Crystal record: LaY2Co4In2 (C2/m)

LaY2Co4In2 was modelled from LaY2Co4Ga2 (C2/m) by replacing Ga by In.

How was it computed?
r2SCAN: meta-GGA DFT (VASP), gave the structure
PBEsol: plane-wave DFT (VASP), relaxed for itself
SevenNet-l3i5: machine-learned potential, relaxed for itself

Computing times, on virtual CPUs of a shared AMD EPYC server
Method | k-points | One run
r2SCAN (VASP) | 9×9×4 | not given
r2SCAN (GPAW) | 9×9×4 | 33 min on 8 CPUs
PBEsol (VASP) | 9×9×4 | not given
SevenNet-l3i5 | n/a | under 1 s on 1 CPU
PBEsol+DMFT (w2dynamics) | 8×8×4 | not given
One run is the wall time to compute the 9-atom cell from scratch, at fixed geometry with those k-points, plus any analysis of its bands, orbitals and charges, which differs between methods. DMFT's k-points and times are for primitive cells, which can have fewer atoms, and one run covers its bands and all the iterations of its loop.

r2SCAN tends to overstate a metal's moments. The density of states is a broadened average over interpolated bands, and can be 20% or more from the value at the Fermi level itself. The spins were started parallel, and another order may lie lower. A review of the runs doubts the density of states, as the average over energy may be far from the value at the Fermi level itself, and can even change the other way.

Where are the atoms?
The crystal is monoclinic (C2/m). Its primitive cell in POSCAR format:
LaY2Co4In2
1.0
-0.5993 -2.1282 -5.1082
-0.5993 2.1282 -5.1082
8.617 0 -0.2518
Co In Y La
4 2 2 1
Direct
0.0695 0.0695 0.6057
0.9305 0.9305 0.3943
0.2518 0.2518 0.9362
0.7482 0.7482 0.0638
0.3276 0.3276 0.2366
0.6724 0.6724 0.7634
0.3666 0.3666 0.616
0.6334 0.6334 0.384
0 0 0

What is known of its stability?
At 0 K, SevenNet-l3i5 finds no imaginary vibration in a supercell of 72 atoms.

What does the calculation predict?
Formation energy (eV/atom): r2SCAN gives −0.210, PBEsol gives −0.231, SevenNet-l3i5 gives −0.251
Spin moment per atom (μB): r2SCAN gives 0.57, PBEsol gives 0.09
Volume per atom (Å³): r2SCAN gives 20.89, PBEsol gives 19.15, SevenNet-l3i5 gives 20.33
Bulk modulus (GPa): SevenNet-l3i5 gives 79
Density of states at E_F (states/eV per atom): r2SCAN gives 0.72, PBEsol gives 0.93

It has no band gap in r2SCAN, and the states at the Fermi level are mainly Co d. Dynamical mean-field theory (PBEsol+DMFT in w2dynamics; U = 7.3 eV and J = 0.88 eV on Co d; no 4f states) describes the paramagnet at 600 K. Such results depend on U and J. The paramagnet is a Fermi liquid. It has a mass enhancement of 1.6 and no large unscreened d moment.